Relaxed structures: Cu2CoSnSe4

In Cu2CoSnSe4, every Sn atom was replaced by Si, Ge or Hf. Each began in the structure of Cu2CoSnSe4, and the atoms and the lattice relaxed within its symmetry.

Cu2CoSnSe4 (I-42m), spin-polarized, relaxed in PBEsol:
{"group": "I-42m", "cell": {"a": 5.605, "c": 11.071}, "sites": [["Co", "2a", 0, 0, 0], ["Cu", "4d", 0, 0.5, 0.25], ["Se", "8i", 0.225, 0.225, 0.8669], ["Sn", "2b", 0, 0, 0.5]]}

Cu2CoSiSe4 (I-42m), spin-polarized, relaxed in PBEsol:
{"group": "I-42m", "cell": {"a": 5.415, "c": 10.888}, "sites": [["Co", "2a", 0, 0, 0], ["Cu", "4d", 0, 0.5, 0.25], ["Se", "8i", 0.2493, 0.2493, 0.3768], ["Si", "2b", 0, 0, 0.5]]}

Cu2CoGeSe4 (I-42m), spin-polarized, relaxed in PBEsol:
{"group": "I-42m", "cell": {"a": 5.473, "c": 10.97}, "sites": [["Co", "2a", 0, 0, 0], ["Cu", "4d", 0, 0.5, 0.25], ["Ge", "2b", 0, 0, 0.5], ["Se", "8i", 0.2387, 0.2387, 0.8728]]}

Cu2CoHfSe4 (I-42m), spin-polarized, relaxed in PBEsol:
{"group": "I-42m", "cell": {"a": 5.588, "c": 11.062}, "sites": [["Co", "2a", 0, 0, 0], ["Cu", "4d", 0, 0.5, 0.25], ["Hf", "2b", 0, 0, 0.5], ["Se", "8i", 0.2353, 0.2353, 0.8702]]}

Cu2CoGeSe4 (I-42m), held on the lattice of Cu2CoSnSe4, spin-polarized, relaxed in PBEsol:
{"group": "I-42m", "cell": {"a": 5.604, "c": 11.068}, "sites": [["Co", "2a", 0, 0, 0], ["Cu", "4d", 0, 0.5, 0.25], ["Ge", "2b", 0, 0, 0.5], ["Se", "8i", 0.2388, 0.2388, 0.8727]]}
